Computed properties of AgNi3In2 (P-6m2)

AgNi3In2 was modelled from PdNi3In2 (P-6m2; itself made from NiIn by substitution) by replacing Pd by Ag.

How was it computed?
Structure relaxed by PBEsol in the program Quantum ESPRESSO. Relaxed separately: the machine-learned potential MACE-MPA-0 and RPBE (VASP).

Computing times, on virtual CPUs of a shared server
Method | k-points | One run
PBEsol (Quantum ESPRESSO) | 9×9×9 | 2 min on 8 CPUs
RPBE (VASP) | 9×9×9 | not given
r2SCAN (GPAW) | 9×9×9 | not given
MACE-MPA-0 | n/a | under 1 s on 1 CPU
One run is the wall time to compute the 6-atom cell from scratch, at fixed geometry with those k-points, plus any analysis of its bands, orbitals and charges, which differs between methods.

The density of states is a broadened average over interpolated bands, and can be 20% or more from the value at the Fermi level itself. The properties listed below are for a state with no moment on Ni.

Where are the atoms?
The crystal is hexagonal (P-6m2). Its primitive cell in extended XYZ format, in Å:
6
Lattice="-5.1057 0 0 2.5529 -4.4217 0 0 0 4.323" pbc="T T T"
Ni -1.283 -3.689 0
Ni 1.283 -3.689 0
Ni 0 -1.466 0
Ag 0 0 2.161
In 0 -2.948 2.161
In -2.553 -1.474 0

What is known of its stability?
At 0 K, MACE-MPA-0 finds no imaginary vibration in a supercell of 48 atoms.

What does the calculation predict?
Formation energy (eV/atom): PBEsol gives −0.043, MACE-MPA-0 gives −0.047, RPBE gives −0.043
Volume per atom (Å³): PBEsol gives 16.27, MACE-MPA-0 gives 17.23, RPBE gives 17.82
Bulk modulus (GPa): MACE-MPA-0 gives 91
Density of states at E_F (states/eV per atom): PBEsol gives 0.59, RPBE gives 0.62

It has no band gap in PBEsol, and the states at the Fermi level are mainly Ni d.